Relaxed structures: PtCo4Ni3

In PtCo4Ni3, a fraction x of the Co atoms was replaced by Rh. Every composition used one cell of 16 atoms with 8 of these sites, and the atoms and the lattice relaxed.

PtCo4Ni3 (Pmm2), spin-polarized, relaxed in r2SCAN:
{"group": "Pmm2", "cell": {"a": 2.526, "b": 3.568, "c": 10.081}, "sites": [["Co", "1a", 0, 0, 0.016], ["Co", "1a", 0, 0, 0.254], ["Co", "1a", 0, 0, 0.7344], ["Co", "1d", 0.5, 0.5, 0.6159], ["Ni", "1a", 0, 0, 0.4953], ["Ni", "1d", 0.5, 0.5, 0.1339], ["Ni", "1d", 0.5, 0.5, 0.3743], ["Pt", "1d", 0.5, 0.5, 0.8761]]}

Pt2Co5Rh3Ni6 (C2), spin-polarized, relaxed in PBEsol:
{"group": "C2", "cell": {"a": 5.134, "b": 20.427, "c": 4.417, "beta": 125.49}, "sites": [["Co", "2a", 0, 0.1294, 0], ["Co", "2a", 0, 0.3685, 0], ["Co", "2a", 0, 0.5038, 0], ["Co", "2a", 0, 0.869, 0], ["Co", "2b", 0, 0.8088, 0.5], ["Ni", "2a", 0, 0.2474, 0], ["Ni", "2a", 0, 0.749, 0], ["Ni", "2b", 0, 0.0662, 0.5], ["Ni", "2b", 0, 0.1868, 0.5], ["Ni", "2b", 0, 0.5668, 0.5], ["Ni", "2b", 0, 0.689, 0.5], ["Pt", "2b", 0, 0.4377, 0.5], ["Pt", "2b", 0, 0.9352, 0.5], ["Rh", "2a", 0, 0.0076, 0], ["Rh", "2a", 0, 0.6265, 0], ["Rh", "2b", 0, 0.3083, 0.5]]}

Pt2Co3Rh5Ni6 (Fmm2), spin-polarized, relaxed in PBEsol:
{"group": "Fmm2", "cell": {"a": 5.209, "b": 7.187, "c": 20.773}, "sites": [["Co", "4a", 0, 0, 0.1311], ["Co", "4a", 0, 0, 0.6307], ["Co", "4a", 0, 0, 0.8712], ["Ni", "4a", 0, 0, 0.2525], ["Ni", "4a", 0, 0, 0.7545], ["Ni", "8b", 0.25, 0.25, 0.3126], ["Ni", "8b", 0.25, 0.25, 0.4315], ["Pt", "8b", 0.25, 0.25, 0.0645], ["Rh", "4a", 0, 0, 0.3711], ["Rh", "4a", 0, 0, 0.4948], ["Rh", "4a", 0, 0, 0.9923], ["Rh", "8b", 0.25, 0.25, 0.1922]]}

PtCoRh3Ni3 (Pmm2), spin-polarized, relaxed in r2SCAN:
{"group": "Pmm2", "cell": {"a": 2.64, "b": 3.651, "c": 10.52}, "sites": [["Co", "1c", 0.5, 0, 0.7384], ["Ni", "1b", 0, 0.5, 0.1331], ["Ni", "1b", 0, 0.5, 0.3773], ["Ni", "1c", 0.5, 0, 0.4961], ["Pt", "1b", 0, 0.5, 0.8701], ["Rh", "1b", 0, 0.5, 0.6159], ["Rh", "1c", 0.5, 0, 0.0108], ["Rh", "1c", 0.5, 0, 0.2584]]}

PtCoRh3Ni3 (Pmm2), spin-polarized, relaxed in PBEsol:
{"group": "Pmm2", "cell": {"a": 2.625, "b": 3.589, "c": 10.456}, "sites": [["Co", "1c", 0.5, 0, 0.7385], ["Ni", "1b", 0, 0.5, 0.1335], ["Ni", "1b", 0, 0.5, 0.378], ["Ni", "1c", 0.5, 0, 0.4958], ["Pt", "1b", 0, 0.5, 0.8699], ["Rh", "1b", 0, 0.5, 0.6171], ["Rh", "1c", 0.5, 0, 0.01], ["Rh", "1c", 0.5, 0, 0.2573]]}

PtRh4Ni3 (Pmm2), spin-polarized, relaxed in r2SCAN:
{"group": "Pmm2", "cell": {"a": 2.66, "b": 3.702, "c": 10.549}, "sites": [["Ni", "1b", 0, 0.5, 0.1353], ["Ni", "1b", 0, 0.5, 0.3745], ["Ni", "1c", 0.5, 0, 0.4931], ["Pt", "1b", 0, 0.5, 0.878], ["Rh", "1b", 0, 0.5, 0.6101], ["Rh", "1c", 0.5, 0, 0.0128], ["Rh", "1c", 0.5, 0, 0.2577], ["Rh", "1c", 0.5, 0, 0.7385]]}

PtRh4Ni3 (Pmm2), spin-polarized, relaxed in PBEsol:
{"group": "Pmm2", "cell": {"a": 2.644, "b": 3.665, "c": 10.472}, "sites": [["Ni", "1a", 0, 0, 0.4921], ["Ni", "1d", 0.5, 0.5, 0.1361], ["Ni", "1d", 0.5, 0.5, 0.375], ["Pt", "1d", 0.5, 0.5, 0.8774], ["Rh", "1a", 0, 0, 0.0129], ["Rh", "1a", 0, 0, 0.2565], ["Rh", "1a", 0, 0, 0.7393], ["Rh", "1d", 0.5, 0.5, 0.6107]]}
